Computed properties of IrPt3Cu2Al6 (I4mm)

This crystal was built from Ir2CuAl3 (P4/mmm) by replacing 75% of the Ir by Pt in an ordered pattern.

The geometry is from PBEsol (our DFT code, 420 eV cutoff) under symmetry constraints. Values from the machine-learned potential PET-MAD-S 1.6 follow a separate relaxation.

Computing times, on virtual CPUs of a shared AMD EPYC server
Method | k-points | One run
PBEsol (our DFT code) | 7×7×7 | 57 s on 1 CPU
OFR2 (VASP) | 7×7×7 | not given
r2SCAN (our DFT code) | 7×7×7 | 50 s on 1 CPU
PET-MAD-S 1.6 | n/a | under 1 s on 1 CPU
One run is the wall time to compute the 12-atom cell from scratch, at fixed geometry with those k-points, plus any analysis of its bands, orbitals and charges, which differs between methods.

A machine-learned potential finds that this structure, once disturbed, distorts and gains at least 6 meV per atom. The density of states is a broadened average over interpolated bands, and can be 20% or more from the value at the Fermi level itself.

The crystal is tetragonal, I4mm (No. 107), with a = 4.352 Å, c = 17.424 Å. Its sites are Al 4b (0, 1/2, 0.2511), 4b (0, 1/2, 0.0804), 4b (0, 1/2, 0.4187); Cu 2a (0, 0, 0.9973), 2a (0, 0, 0.5017); Pt 2a (0, 0, 0.1611), 2a (0, 0, 0.6677), 2a (0, 0, 0.3351); Ir 2a (0, 0, 0.8366).

Method | Formation energy (eV/atom) | Volume per atom (Å³) | Density of states within 0.4 eV of E_F (states/eV per atom)
PBEsol | −0.691 | 13.75 | 0.35
PET-MAD-S 1.6 | −0.736 | 13.85 | n/a

It has no band gap in PBEsol.

At 0 K, PBEsol finds almost no stiffness against one strain.